Trigonal Sc3HfAl8 from first principles

The starting structure is a calculated one from the Alexandria database (agm006019469).

r2SCAN: meta-GGA DFT, gave the structure
PBEsol: plane-wave DFT, relaxed for itself

Computing times, on virtual CPUs of a shared AMD EPYC server
Method | k-points | One run
r2SCAN | 7×7×4 | 64 s on 1 CPU
PBEsol | 7×7×4 | 28 s on 1 CPU
r2SCAN+SOC | 7×7×4 | 1.9 min on 1 CPU
HSE06 | 7×7×4 | 60 s on 6 CPUs
One run is the wall time to compute the 12-atom cell from scratch, at fixed geometry with those k-points, plus any analysis of its bands, orbitals and charges, which differs between methods.

The resistivity is only the part that phonons cause in a perfect, ordered crystal, by the Boltzmann equation with harmonic phonons and no thermal expansion. In tests, half of 74 compounds measured 1.1 to 2 times r2SCAN's value, or 1.2 to 2.1 times PBEsol's, in part from their defects. A quarter measured more, carbides often several times as much, and a few about a third less than was computed. Spin-orbit coupling is left out, and can matter with Hf: in tests with Ta, W, Re, Ir and Pt, leaving it out put the resistivity 4 to 36% low. The mean over directions is the inverse of the mean conductivity, and is near a polycrystal's value.

{"space_group": "P3m1 (No. 156)", "abc_angstrom": [5.294, 5.294, 8.755], "angles": [90, 90, 120], "sites": [["Al", "1c", 0.6667, 0.3333, 0.4339], ["Al", "1c", 0.6667, 0.3333, 0.934], ["Al", "3d", 0.0083, 0.5041, 0.1812], ["Al", "3d", 0.3258, 0.1629, 0.6869], ["Sc", "1a", 0, 0, 0.9994], ["Sc", "1a", 0, 0, 0.3666], ["Sc", "1b", 0.3333, 0.6667, 0.5025], ["Hf", "1b", 0.3333, 0.6667, 0.8669]]}

At 0 K, r2SCAN finds no imaginary vibration in a supercell of 96 atoms.

Property | r2SCAN | PBEsol
Formation energy (eV/atom) | −0.526 | −0.474
Volume per atom (Å³) | 17.71 | 17.51
Resistivity from phonons at 300 K (mean over directions), in μΩ cm | 23.8 | 27.4
Bulk modulus (GPa) | n/a | 100

It has no band gap in r2SCAN, and the states at the Fermi level are mainly Sc d and Al p. It has none in HSE06 either.